HfW3Se5Te3 (P3m1)

This crystal was derived from VPt3Se5Te3 (P3m1; itself made from PtSe2 by substitution) by replacing Pt by W, then replacing V by Hf.

We optimised the atoms and lattice with plane-wave rVV10 in our DFT code, keeping the symmetry. We then ran the hybrid HSE06 (our DFT code) on the result. For comparison we relaxed it with r2SCAN+rVV10 (VASP).

Computing times, on virtual CPUs of a shared AMD EPYC server
Method | k-points | One run
rVV10 (our DFT code) | 10×10×1 | 77 s on 1 CPU
r2SCAN+rVV10 (VASP) | 10×10×1 | not given
TM (VASP) | 10×10×1 | not given
HSE06 (our DFT code) | 10×10×1 | 2.6 min on 8 CPUs
HSE12 (our DFT code) | 6×6×1 | 2.8 min on 2 CPUs
One run is the wall time to compute the 12-atom cell from scratch, at fixed geometry with those k-points, plus any analysis of its bands, orbitals and charges, which differs between methods.

A machine-learned potential finds that this structure, once disturbed, distorts and gains at least 133 meV per atom. HSE06 tends to make a metal's bands too wide and its moments too large, so a GGA is often nearer to measurement. The density of states is a broadened average over interpolated bands, and can be 20% or more from the value at the Fermi level itself. The geometry comes from the rVV10 functional, which tends to make lattice constants too large, by up to about 3%.

Method | Formation energy (eV/atom) | Volume per atom (Å³) | Bulk modulus (GPa) | Density of states within 0.4 eV of E_F (states/eV per atom)
rVV10 | −0.248 | 24.24 | 39 | 0.53
HSE06 | n/a | n/a | n/a | 0.37
r2SCAN+rVV10 | −0.378 | 23.58 | n/a | 0.45

It has no band gap in rVV10. It has none in HSE06 either. LDA in the program VASP disagrees on the volume per atom, giving 21.85 Å³.

data_HfW3Se5Te3
_symmetry_space_group_name_H-M 'P3m1'
_symmetry_Int_Tables_number 156
_cell_length_a 3.571
_cell_length_b 3.571
_cell_length_c 26.33
_cell_angle_alpha 90
_cell_angle_beta 90
_cell_angle_gamma 120
loop_
_atom_site_label
_atom_site_fract_x
_atom_site_fract_y
_atom_site_fract_z
Hf1 0 0 0.5106
Se1 0.6667 0.3333 0.1702
Se2 0.3333 0.6667 0.0587
Se3 0.3333 0.6667 0.5734
Se4 0.6667 0.3333 0.9373
Se5 0.3333 0.6667 0.8258
Te1 0.6667 0.3333 0.4341
Te2 0.3333 0.6667 0.3017
Te3 0.6667 0.3333 0.6943
W1 0 0 0.998
W2 0 0 0.23
W3 0 0 0.7659